Relaxed structures: AuSn5P4

Films of AuSn5P4 were cut with (001), (100) or (110) faces. Each has the bulk's composition, and bare surfaces. Indices refer to the conventional cell of the ordered crystal (I4/mmm). The in-plane lattice was held at the bulk's, and all atoms relaxed.

AuSn5P4 (I4/mmm), relaxed in r2SCAN:
{"group": "I4/mmm", "cell": {"a": 3.951, "c": 27.879}, "sites": [["Au", "2a", 0, 0, 0], ["P", "4e", 0, 0, 0.2], ["P", "4e", 0, 0, 0.3973], ["Sn", "2b", 0, 0, 0.5], ["Sn", "4e", 0, 0, 0.102], ["Sn", "4e", 0, 0, 0.2999]]}

The (001) surface of AuSn5P4 (I4/mmm), 13.8 Å film, relaxed in r2SCAN:
10
Lattice="3.9513 0 0 0 3.9513 0 0 0 24.0836" pbc="T T F"
P 1.976 1.976 6.51
Sn 0 0 6.568
Sn 1.976 1.976 9.147
P 0 0 9.211
Sn 0 0 12.042
Au 1.976 1.976 12.042
P 0 0 14.873
Sn 1.976 1.976 14.937
Sn 0 0 17.516
P 1.976 1.976 17.573

The (001) surface of AuSn5P4 (I4/mmm), 13.8 Å film, relaxed in PBEsol:
10
Lattice="3.9238 0 0 0 3.9238 0 0 0 24.0836" pbc="T T F"
P 1.962 1.962 6.55
Sn 0 0 6.613
P 0 0 9.247
Sn 1.962 1.962 9.182
Sn 0 0 12.042
Au 1.962 1.962 12.042
P 0 0 14.836
Sn 1.962 1.962 14.902
Sn 0 0 17.471
P 1.962 1.962 17.534

The (100) surface of AuSn5P4 (I4/mmm), 7.8 Å film, relaxed in r2SCAN:
40
Lattice="27.8786 0 0 0 3.9513 0 0 0 18.8856" pbc="T T F"
P 2.938 1.976 6.309
P 24.94 1.976 6.309
Sn 0 1.976 6.38
P 8.254 1.976 6.433
Au 13.939 1.976 6.437
P 19.625 1.976 6.433
Sn 11.178 1.976 6.587
Sn 16.701 1.976 6.587
Sn 5.576 1.976 6.788
Sn 22.303 1.976 6.788
Sn 2.781 0 8.045
Sn 25.098 0 8.045
Sn 8.354 0 8.154
Sn 19.524 0 8.154
Au 0 0 8.335
P 11.054 0 8.311
P 16.824 0 8.311
Sn 13.939 0 8.426
P 5.58 0 8.507
P 22.298 0 8.507
P 8.359 1.976 10.378
P 19.52 1.976 10.378
Sn 0 1.976 10.459
P 2.885 1.976 10.575
Au 13.939 1.976 10.55
P 24.994 1.976 10.575
Sn 5.585 1.976 10.732
Sn 22.294 1.976 10.732
Sn 11.159 1.976 10.841
Sn 16.72 1.976 10.841
Sn 8.364 0 12.098
Sn 19.515 0 12.098
Sn 2.762 0 12.299
Sn 25.117 0 12.299
Au 0 0 12.449
P 5.686 0 12.452
Sn 13.939 0 12.505
P 22.193 0 12.452
P 11.001 0 12.576
P 16.877 0 12.576

The (110) surface of AuSn5P4 (I4/mmm), 11.1 Å film, relaxed in r2SCAN:
40
Lattice="14.2166 0.0017 0 -1.0989 5.4788 0 0 0 21.3236" pbc="T T F"
P 2.833 0.568 6.317
P 10.284 4.912 6.317
Sn 0 0 6.361
P 8.191 1.643 6.432
Au -0.549 2.739 6.437
P 4.927 3.838 6.432
Sn 5.467 1.097 6.577
Sn 10.9 2.186 6.561
Sn 2.218 3.294 6.561
Sn 7.651 4.384 6.577
Sn 2.758 0.553 8.994
Sn 10.359 4.927 8.994
Sn 8.207 1.646 9.125
Sn 4.911 3.835 9.125
Au 0 0 9.156
P 5.467 1.097 9.24
P 10.873 2.181 9.187
P 2.245 3.3 9.187
P 7.65 4.384 9.24
Sn -0.549 2.739 9.32
Sn 0 0 12.004
P 2.794 0.56 12.136
P 8.2 1.645 12.083
P 4.918 3.836 12.083
P 10.323 4.92 12.136
Sn 5.46 1.095 12.199
Au -0.549 2.739 12.167
Sn 7.658 4.385 12.199
Sn 10.909 2.188 12.33
Sn 2.209 3.293 12.33
Sn 8.2 1.645 14.747
Sn 4.918 3.836 14.747
Sn 2.767 0.555 14.763
Sn 10.351 4.926 14.763
Au 0 0 14.887
P 5.476 1.098 14.891
P 7.641 4.382 14.891
P 10.834 2.173 15.006
Sn -0.549 2.739 14.963
P 2.284 3.308 15.006

The (110) surface of AuSn5P4 (I4/mmm), 11.1 Å film, relaxed in PBEsol:
40
Lattice="14.1089 0 0 -1.0912 5.4407 0 0 0 21.3236" pbc="T T F"
Sn 0 0 6.383
P 2.805 0.563 6.356
P 8.132 1.631 6.446
P 4.886 3.81 6.446
P 10.212 4.878 6.356
Au -0.546 2.72 6.485
Sn 5.425 1.088 6.614
Sn 10.825 2.171 6.625
Sn 2.193 3.27 6.625
Sn 7.592 4.353 6.614
Sn 2.736 0.549 9.047
Sn 10.281 4.892 9.047
Sn 8.135 1.632 9.138
Sn 4.883 3.809 9.138
Au 0 0 9.162
P 5.431 1.089 9.274
P 10.79 2.164 9.254
Sn -0.546 2.72 9.335
P 2.227 3.277 9.254
P 7.586 4.351 9.274
Sn 0 0 11.988
P 8.132 1.631 12.05
P 4.886 3.81 12.05
P 2.773 0.556 12.069
P 10.245 4.884 12.069
Sn 5.429 1.089 12.186
Au -0.546 2.72 12.161
Sn 7.589 4.352 12.186
Sn 10.827 2.172 12.277
Sn 2.191 3.269 12.277
Sn 2.738 0.549 14.699
Sn 8.138 1.632 14.709
Sn 4.88 3.808 14.709
Sn 10.279 4.891 14.699
Au 0 0 14.839
P 5.432 1.089 14.877
Sn -0.546 2.72 14.94
P 7.586 4.351 14.877
P 10.758 2.158 14.967
P 2.26 3.283 14.967
